Tetragonal Au12Cu3Zn from first principles

The starting structure is a calculated one from the Alexandria database (agm005892635).

Method
The geometry is from r2SCAN (our DFT code, 500 eV cutoff) under symmetry constraints. Values from PBEsol (our DFT code), the machine-learned potential MACE-MPA-0 and the hybrid HSE06 (our DFT code) follow a separate relaxation.

Computing times, on virtual CPUs of a shared AMD EPYC server
Method | k-points | One run
r2SCAN (our DFT code) | 8×8×2 | 1.7 min on 1 CPU
r2SCAN (VASP) | 8×8×2 | not given
PBEsol (our DFT code) | 8×8×2 | 89 s on 1 CPU
r2SCAN-L (VASP) | 8×8×2 | not given
r2SCAN+SOC (our DFT code) | 8×8×2 | 65 s on 6 CPUs
HSE06 (our DFT code) | 8×8×2 | 56 s on 12 CPUs
MACE-MPA-0 | n/a | under 1 s on 1 CPU
One run is the wall time to compute the 16-atom cell from scratch, at fixed geometry with those k-points, plus any analysis of its bands, orbitals and charges, which differs between methods.

HSE06 tends to make a metal's bands too wide and its moments too large, so a GGA is often nearer to measurement. The density of states is a broadened average over interpolated bands, and can be 20% or more from the value at the Fermi level itself.

Structure
data_Au12Cu3Zn
_symmetry_space_group_name_H-M 'P4/mmm'
_symmetry_Int_Tables_number 123
_cell_length_a 4.009
_cell_length_b 4.009
_cell_length_c 16.194
_cell_angle_alpha 90
_cell_angle_beta 90
_cell_angle_gamma 90
loop_
_atom_site_label
_atom_site_fract_x
_atom_site_fract_y
_atom_site_fract_z
Cu1 0 0 0
Cu2 0 0 0.2471
Zn1 0 0 0.5
Au1 0.5 0.5 0
Au2 0.5 0.5 0.5
Au3 0.5 0.5 0.2483
Au4 0 0.5 0.1239
Au5 0 0.5 0.3727

Properties
Method | Formation energy (eV/atom) | Bulk modulus (GPa) | Density of states within 0.4 eV of E_F (states/eV per atom)
r2SCAN | −0.048 | n/a | 0.31
PBEsol | −0.052 | 168 | 0.32
MACE-MPA-0 | −0.041 | 130 | n/a
HSE06 | −0.077 | 141 | 0.27

With 11×11×3 k-points in place of 8×8×2, r2SCAN gives a density of states within 0.4 eV of E_F of 0.27 states/eV per atom.

Stability
At 0 K, PBEsol finds no imaginary vibration at the zone centre.